Relaxed structures: Hf

Films of Hf with (11-20) faces were cut to different thicknesses. Each has the bulk's composition, and bare surfaces. The in-plane lattice was held at the bulk's, and all atoms relaxed.

The (11-20) surface of Hf (P63/mmc), 4.8 Å film, relaxed in PBE (VASP):
6
Lattice="5.0537 0 0 0 5.5446 0 0 0 16.2012" pbc="T T F"
Hf 3.79 1.087 6.619
Hf 1.263 4.458 6.619
Hf 1.263 1.849 8.101
Hf 3.79 3.695 8.101
Hf 3.79 1.087 9.582
Hf 1.263 4.458 9.582

The (11-20) surface of Hf (P63/mmc), 6.4 Å film, relaxed in PBE (VASP):
8
Lattice="5.0537 0 0 0 5.5446 0 0 0 17.8017" pbc="T T F"
Hf 3.79 1.055 6.65
Hf 1.263 4.49 6.65
Hf 1.263 1.869 8.138
Hf 3.79 3.676 8.138
Hf 3.79 0.904 9.664
Hf 1.263 4.641 9.664
Hf 1.263 1.718 11.151
Hf 3.79 3.827 11.151

The (11-20) surface of Hf (P63/mmc), 8.0 Å film, relaxed in PBE (VASP):
10
Lattice="5.0537 0 0 0 5.5446 0 0 0 19.4023" pbc="T T F"
Hf 3.79 1.056 6.645
Hf 1.263 4.489 6.645
Hf 1.263 1.879 8.137
Hf 3.79 3.666 8.137
Hf 3.79 0.935 9.701
Hf 1.263 4.609 9.701
Hf 1.263 1.879 11.266
Hf 3.79 3.666 11.266
Hf 3.79 1.056 12.757
Hf 1.263 4.489 12.757

The (11-20) surface of Hf (P63/mmc), 9.6 Å film, relaxed in PBE (VASP):
12
Lattice="5.0537 0 0 0 5.5446 0 0 0 21.0029" pbc="T T F"
Hf 3.79 1.05 6.643
Hf 1.263 4.495 6.643
Hf 1.263 1.878 8.131
Hf 3.79 3.666 8.131
Hf 3.79 0.945 9.701
Hf 1.263 4.6 9.701
Hf 1.263 1.828 11.302
Hf 3.79 3.717 11.302
Hf 3.79 0.894 12.872
Hf 1.263 4.651 12.872
Hf 1.263 1.723 14.36
Hf 3.79 3.822 14.36
